Relaxed structures: BiAlO3

Biaxial strain was applied to BiAlO3 in the (0001) plane. Positive strain is tensile. Indices refer to the conventional cell of the ordered crystal (R3m). The atoms and the rest of the lattice relaxed, so that the only stress is the imposed one.

BiAlO3 (R3m), -1.5% biaxial strain in the (0001) plane, relaxed in r2SCAN (VASP) (doubtful):
{"group": "R3m", "cell": {"a": 5.289, "c": 6.744}, "sites": [["Al", "3a", 0, 0, 0.9477], ["Bi", "3a", 0, 0, 0.5036], ["O", "9b", 0.01, 0.505, 0.4253]]}

BiAlO3 (R3m), -1.5% biaxial strain in the (0001) plane, relaxed in PBEsol (GPAW):
{"group": "R3m", "cell": {"a": 5.29, "c": 6.76}, "sites": [["Al", "3a", 0, 0, 0.9474], ["Bi", "3a", 0, 0, 0.5034], ["O", "9b", 0.0107, 0.5054, 0.4255]]}

BiAlO3 (R3m), -1.5% biaxial strain in the (0001) plane, relaxed in PBE+D3(BJ) (Quantum ESPRESSO):
{"group": "R3m", "cell": {"a": 5.296, "c": 6.756}, "sites": [["Al", "3a", 0, 0, 0.9474], ["Bi", "3a", 0, 0, 0.5003], ["O", "9b", 0.0095, 0.5048, 0.4265]]}

BiAlO3 (R3m), +1.5% biaxial strain in the (0001) plane, relaxed in r2SCAN (VASP) (doubtful):
{"group": "R3m", "cell": {"a": 5.45, "c": 6.695}, "sites": [["Al", "3a", 0, 0, 0.9508], ["Bi", "3a", 0, 0, 0.5085], ["O", "9b", 0.0119, 0.506, 0.4226]]}

BiAlO3 (R3m), +1.5% biaxial strain in the (0001) plane, relaxed in PBEsol (GPAW):
{"group": "R3m", "cell": {"a": 5.451, "c": 6.7}, "sites": [["Al", "3a", 0, 0, 0.9504], ["Bi", "3a", 0, 0, 0.5079], ["O", "9b", 0.0129, 0.5064, 0.4229]]}

BiAlO3 (R3m), +1.5% biaxial strain in the (0001) plane, relaxed in PBE+D3(BJ) (Quantum ESPRESSO):
{"group": "R3m", "cell": {"a": 5.458, "c": 6.701}, "sites": [["Al", "3a", 0, 0, 0.9504], ["Bi", "3a", 0, 0, 0.5051], ["O", "9b", 0.0115, 0.5057, 0.4239]]}

BiAlO3 (R3m), +3% biaxial strain in the (0001) plane, relaxed in r2SCAN (VASP) (doubtful):
{"group": "R3m", "cell": {"a": 5.53, "c": 6.675}, "sites": [["Al", "3a", 0, 0, 0.0475], ["Bi", "3a", 0, 0, 0.4892], ["O", "9b", 0.1731, 0.3461, 0.9121]]}

BiAlO3 (R3m), +3% biaxial strain in the (0001) plane, relaxed in PBEsol (GPAW):
{"group": "R3m", "cell": {"a": 5.531, "c": 6.675}, "sites": [["Al", "3a", 0, 0, 0.048], ["Bi", "3a", 0, 0, 0.49], ["O", "9b", 0.1736, 0.3472, 0.9116]]}

BiAlO3 (R3m), +3% biaxial strain in the (0001) plane, relaxed in PBE+D3(BJ) (Quantum ESPRESSO):
{"group": "R3m", "cell": {"a": 5.538, "c": 6.68}, "sites": [["Al", "3a", 0, 0, 0.048], ["Bi", "3a", 0, 0, 0.4926], ["O", "9b", 0.1728, 0.3457, 0.9108]]}

BiAlO3 (R3m), +3% biaxial strain in the (0001) plane, other dimensions held, relaxed in r2SCAN (VASP) (doubtful):
{"group": "R3m", "cell": {"a": 5.53, "c": 6.717}, "sites": [["Al", "3a", 0, 0, 0.0475], ["Bi", "3a", 0, 0, 0.4876], ["O", "9b", 0.173, 0.346, 0.9126]]}

BiAlO3 (R3m), +3% biaxial strain in the (0001) plane, other dimensions held, relaxed in PBEsol (GPAW):
{"group": "R3m", "cell": {"a": 5.531, "c": 6.729}, "sites": [["Al", "3a", 0, 0, 0.0482], ["Bi", "3a", 0, 0, 0.488], ["O", "9b", 0.1735, 0.347, 0.9122]]}

BiAlO3 (R3m), +3% biaxial strain in the (0001) plane, other dimensions held, relaxed in PBE+D3(BJ) (Quantum ESPRESSO):
{"group": "R3m", "cell": {"a": 5.538, "c": 6.726}, "sites": [["Al", "3a", 0, 0, 0.048], ["Bi", "3a", 0, 0, 0.4908], ["O", "9b", 0.1728, 0.3455, 0.9113]]}
